Relaxed structures: Ga3As2P

One point defect at a time was put into Ga3As2P: Ga vacancy (next to 2 As and 2 P); As-on-P antisite. The perfect cell has 30 atoms. Its lattice was held, and the atoms relaxed.

A neutral Ga vacancy (next to 2 As and 2 P) in Ga3As2P (I-4m2), 30-atom cell, relaxed in r2SCAN:
29
Lattice="7.9154 3.9577 0 -3.9577 7.9154 0 1.9788 5.9365 8.3812" pbc="T T T"
Ga 5.937 5.937 0.009
As 0.006 1.974 1.44
As -0.011 5.92 1.438
As 3.952 5.941 1.44
As 0.011 9.91 1.438
As 3.958 9.894 1.392
Ga -0.046 3.951 2.92
Ga 4.004 3.964 2.92
Ga 0 7.915 2.862
Ga 4.024 7.926 2.893
Ga 3.891 11.862 2.893
P 1.979 3.958 4.202
P 1.998 7.897 4.181
P 5.917 11.891 4.181
P 5.934 7.879 4.278
P 1.981 11.91 4.278
Ga 2.08 5.935 5.54
Ga 1.971 9.899 5.481
Ga 5.944 9.889 5.481
Ga 5.835 13.854 5.54
As -0.038 9.889 6.949
As 7.953 9.9 6.949
As 3.723 13.843 6.86
As 0.234 13.861 6.86
As 3.958 9.894 6.962
Ga 0.022 11.917 8.336
Ga 3.936 15.787 8.336
Ga 3.973 7.876 8.356
Ga 3.942 11.912 8.356

A neutral Ga vacancy (next to 2 As and 2 P) in Ga3As2P (I-4m2), 30-atom cell, relaxed in PBE:
29
Lattice="8.0151 4.0076 0 -4.0076 8.0151 0 2.0038 6.0114 8.4813" pbc="T T T"
Ga 6.011 6.011 0.014
As 4.008 10.019 1.409
As 0.008 1.997 1.462
As -0.013 5.994 1.456
As 3.999 6.018 1.462
As 0.013 10.036 1.456
Ga 0 8.015 2.899
Ga 4.083 8.03 2.936
Ga 3.932 12.008 2.936
Ga -0.05 4.002 2.963
Ga 4.057 4.013 2.963
P 2.026 7.996 4.231
P 5.989 12.042 4.231
P 2.004 4.008 4.254
P 6.012 7.966 4.347
P 2.003 12.072 4.347
Ga 1.995 10.023 5.54
Ga 6.021 10.015 5.54
Ga 2.114 6.01 5.607
Ga 5.901 14.028 5.607
As 0.279 14.036 6.914
As 3.729 14.017 6.914
As -0.041 10.014 7.033
As 4.008 10.019 7.045
As 8.056 10.024 7.033
Ga 0.02 12.078 8.428
Ga 3.987 15.975 8.428
Ga 4.025 7.965 8.45
Ga 3.991 12.073 8.45

A neutral As-on-P antisite in Ga3As2P (I-4m2), 30-atom cell, relaxed in r2SCAN:
{"group": "I-4", "cell": {"a": 8.85, "c": 16.762}, "sites": [["As", "2d", 0, 0.5, 0.75], ["As", "4f", 0, 0.5, 0.0852], ["As", "8g", 0.101, 0.1992, 0.5847], ["As", "8g", 0.1012, 0.1988, 0.9153], ["Ga", "2b", 0, 0, 0.5], ["Ga", "4e", 0, 0, 0.1705], ["Ga", "8g", 0.0988, 0.6995, 0.9996], ["Ga", "8g", 0.1012, 0.6992, 0.3294], ["Ga", "8g", 0.1025, 0.7057, 0.6685], ["P", "8g", 0.0976, 0.2003, 0.25]]}

A neutral As-on-P antisite in Ga3As2P (I-4m2), 30-atom cell, relaxed in PBE:
{"group": "I-4", "cell": {"a": 8.961, "c": 16.963}, "sites": [["As", "2d", 0, 0.5, 0.75], ["As", "4f", 0, 0.5, 0.0854], ["As", "8g", 0.1011, 0.1992, 0.5848], ["As", "8g", 0.1013, 0.1987, 0.9152], ["Ga", "2b", 0, 0, 0.5], ["Ga", "4e", 0, 0, 0.1707], ["Ga", "8g", 0.0987, 0.6995, 0.9996], ["Ga", "8g", 0.1013, 0.6992, 0.3291], ["Ga", "8g", 0.1026, 0.7061, 0.6686], ["P", "8g", 0.0974, 0.2003, 0.2501]]}
